Monoclinic Rb2N2O3SeS2 from first principles

This crystal was modelled from Cs2N2O3S3 (Pm; itself made from CsNO3 by substitution) by replacing Cs by Rb, then replacing 33.3% of the S by Se in an ordered pattern.

The geometry is from PBEsol (VASP, 520 eV cutoff) under symmetry constraints. Single-point runs followed with the hybrid HSE06@PBE (GPAW) and mBJ (VASP).

Computing times, on virtual CPUs of a shared server
Method | k-points | One run
PBEsol (VASP) | 5×5×4 | not given
mBJ (VASP) | 5×5×4 | not given
HSE06@PBE (GPAW) | 3×3×2 | 84 s on 4 CPUs
One run is the wall time to compute the 10-atom cell from scratch, at fixed geometry with those k-points, plus any analysis of its bands, orbitals and charges, which differs between methods.

A machine-learned potential finds that this structure, once disturbed, distorts and gains at least 16 meV per atom. The formation energy's elemental references include the S8 molecule.

The crystal is monoclinic (Pm). Its primitive cell in POSCAR format:
Rb2N2O3SeS2
1.0
5.5877 0 0.3589
0 6.1779 0
0.4516 0 6.6166
N O Se S Rb
2 3 1 2 2
Direct
0.0395 0 0.9816
0.9774 0.5 0.4682
0.9285 0 0.8294
0.2663 0 0.961
0.0742 0.5 0.2883
0.1696 0.5 0.6822
0.6697 0.5 0.5321
0.8819 0 0.2203
0.6472 0.5 0.0389
0.3455 0 0.498

Property | Method and value
Band gap (eV) | PBEsol gives 1.04, HSE06@PBE gives 2.03, mBJ gives 1.83
Formation energy (eV/atom) | PBEsol gives −0.506
Volume per atom (Å³) | PBEsol gives 22.74
Harmonic-mean electron mass (m_e) | PBEsol gives 1.193

In PBEsol the gap is indirect; the valence edge is mainly Se p and S p; the conduction edge is mainly N p and O p. The machine-learned potential SevenNet-l3i5 has no result, as it relaxes the crystal to another structure.